Computed properties of Co3NiSi2 (P21/m)

The starting structure is that of Co2Si (Pnma), with 1/4 of the Co replaced by Ni in one ordered arrangement.

We optimised the atoms and lattice with plane-wave LDA in VASP, keeping the symmetry. We then ran r2SCAN+rVV10 (VASP) on the result. For comparison we relaxed it with the machine-learned potential PET-OMat-S.

Computing times, on virtual CPUs of a shared server
Method | k-points | One run
LDA (VASP) | 6×8×4 | 3.9 min on 1 CPU
r2SCAN+rVV10 (VASP) | 6×8×4 | 7.1 min on 4 CPUs
PET-OMat-S | n/a | under 1 s on 1 CPU
One run is the wall time to compute the 12-atom cell from scratch, at fixed geometry with those k-points, plus any analysis of its bands, orbitals and charges, which differs between methods.

The density of states is a broadened average over interpolated bands, and can be 20% or more from the value at the Fermi level itself. The properties listed below are for a state with no moment on Co or Ni.

The crystal is monoclinic (P21/m). Its primitive cell in POSCAR format:
Co3NiSi2
1.0
4.7989 0 0.0461
0 3.6583 0
0.066 0 6.9132
Si Co Ni
4 6 2
Direct
0.1969 0.25 0.1011
0.8031 0.75 0.8989
0.7097 0.25 0.3914
0.2903 0.75 0.6086
0.8256 0.75 0.5642
0.1744 0.25 0.4358
0.3289 0.75 0.9335
0.6711 0.25 0.0665
0.0355 0.25 0.7811
0.9645 0.75 0.2189
0.539 0.25 0.7161
0.461 0.75 0.2839

Property | LDA | PET-OMat-S | r2SCAN+rVV10
Formation energy (eV/atom) | −0.604 | −0.474 | n/a
Volume per atom (Å³) | 10.11 | 10.70 | n/a
Bulk modulus (GPa) | 261 | 211 | n/a
Density of states within 0.4 eV of E_F (states/eV per atom) | 0.85 | n/a | 0.78
Shear modulus (GPa) | 114 | 99 | n/a
Debye temperature from elasticity (K) | 582 | 547 | n/a

It has no band gap in LDA, and the states at the Fermi level are mainly Co d.

At 0 K, PET-OMat-S finds no imaginary vibration in a supercell of 48 atoms.